Relaxed structures: P2S3

In P2S3, one P atom in 16 was replaced by Be, Ge or As. All runs used one cell of 40 atoms, in which the atoms and the lattice relaxed.

P2S3 (Pmn21), relaxed in HSE06+D3 (VASP):
{"group": "Pmn2_1", "cell": {"a": 10.584, "b": 5.321, "c": 4.555}, "sites": [["P", "4b", 0.1448, 0.1078, 0.9985], ["S", "2a", 0, 0.9269, 0.2419], ["S", "4b", 0.2225, 0.7751, 0.8156]]}

P2S3 (Pmn21), relaxed in r2SCAN+D3(BJ) (our DFT code):
{"group": "Pmn2_1", "cell": {"a": 10.685, "b": 5.209, "c": 4.437}, "sites": [["P", "4b", 0.1432, 0.1108, 0.9955], ["S", "2a", 0, 0.9258, 0.255], ["S", "4b", 0.2208, 0.7656, 0.812]]}

As substituting for P in P2S3 (Pmn21), 1 in 16, relaxed in rVV10 (our DFT code):
40
Lattice="-0.0113 5.2024 8.9119 0.0295 -5.1794 8.8984 10.8505 -0.0419 0.0109" pbc="T T T"
S 5.427 -0.381 1.075
P 3.883 0.598 2.262
P 6.982 0.595 2.255
S 7.793 -1.254 3.068
S 3.062 -1.243 3.081
S 0.011 0.367 3.288
P 1.546 -0.619 4.486
P 9.299 -0.63 4.483
S 2.354 1.22 5.317
S 8.495 1.229 5.279
S 5.431 -0.323 5.462
P 3.88 0.576 6.71
P 6.964 0.63 6.676
S 3.152 -1.311 7.458
S 7.736 -1.227 7.508
S 3.04 3.927 7.534
S 7.783 3.937 7.543
S 10.794 0.346 7.706
P 9.26 -0.602 8.899
P 1.533 4.57 8.938
As 1.526 -0.718 8.998
P 9.288 4.572 8.953
S 2.407 -3.97 9.739
S 8.516 -3.956 9.738
S 8.48 1.237 9.756
S 2.414 1.267 9.808
S 5.442 -0.36 10.002
P 3.91 0.625 11.201
P 6.995 0.602 11.185
S 3.08 -1.234 11.997
S 7.819 -1.246 11.989
S 0.026 0.386 12.203
P 1.563 -0.603 13.399
P 9.32 -0.619 13.404
S 2.394 1.234 14.215
S 8.503 1.23 14.213
S 5.447 -0.388 14.436
P 3.9 0.589 15.623
P 6.993 0.599 15.62
S 0.028 0.39 16.649
